Relaxed structures: Li2TaNbO6

Biaxial strain was applied to Li2TaNbO6 in the (100) plane. Positive strain is tensile. Indices refer to the conventional cell of the ordered crystal (Amm2). The atoms and the rest of the lattice relaxed, so that the only stress is the imposed one.

Li2TaNbO6 (Amm2), -1.5% biaxial strain in the (100) plane, relaxed in PBEsol (VASP):
{"group": "Amm2", "cell": {"a": 5.673, "b": 6.464, "c": 7.426}, "sites": [["Li", "4c", 0.2508, 0, 0.4988], ["Nb", "2a", 0, 0, 0.9225], ["O", "2a", 0, 0, 0.6842], ["O", "2b", 0.5, 0, 0.3179], ["O", "8f", 0.2498, 0.1934, 0.0003], ["Ta", "2b", 0.5, 0, 0.0768]]}

Li2TaNbO6 (Amm2), -0.75% biaxial strain in the (100) plane, relaxed in PBEsol (VASP):
{"group": "Amm2", "cell": {"a": 5.65, "b": 6.513, "c": 7.482}, "sites": [["Li", "4c", 0.2508, 0, 0.4988], ["Nb", "2a", 0, 0, 0.9217], ["O", "2a", 0, 0, 0.6848], ["O", "2b", 0.5, 0, 0.3172], ["O", "8f", 0.2498, 0.1923, 0.0003], ["Ta", "2b", 0.5, 0, 0.0776]]}

Li2TaNbO6 (Amm2), +0.75% biaxial strain in the (100) plane, relaxed in PBEsol (VASP):
{"group": "Amm2", "cell": {"a": 5.607, "b": 6.611, "c": 7.596}, "sites": [["Li", "4c", 0.2508, 0, 0.4987], ["Nb", "2a", 0, 0, 0.9203], ["O", "2a", 0, 0, 0.6861], ["O", "2b", 0.5, 0, 0.316], ["O", "8f", 0.2498, 0.1899, 0.0003], ["Ta", "2b", 0.5, 0, 0.0791]]}

Li2TaNbO6 (Amm2), +1.5% biaxial strain in the (100) plane, relaxed in PBEsol (VASP):
{"group": "Amm2", "cell": {"a": 5.587, "b": 6.661, "c": 7.652}, "sites": [["Li", "4c", 0.2509, 0, 0.4987], ["Nb", "2a", 0, 0, 0.9196], ["O", "2a", 0, 0, 0.6868], ["O", "2b", 0.5, 0, 0.3153], ["O", "8f", 0.2498, 0.1886, 0.0003], ["Ta", "2b", 0.5, 0, 0.0798]]}

Li2TaNbO6 (Amm2), +1.5% biaxial strain in the (100) plane, other dimensions held, relaxed in PBEsol (VASP):
{"group": "Amm2", "cell": {"a": 5.628, "b": 6.661, "c": 7.652}, "sites": [["Li", "4c", 0.251, 0, 0.4985], ["Nb", "2a", 0, 0, 0.9209], ["O", "2a", 0, 0, 0.6881], ["O", "2b", 0.5, 0, 0.3141], ["O", "8f", 0.2498, 0.1884, 0.0003], ["Ta", "2b", 0.5, 0, 0.0787]]}
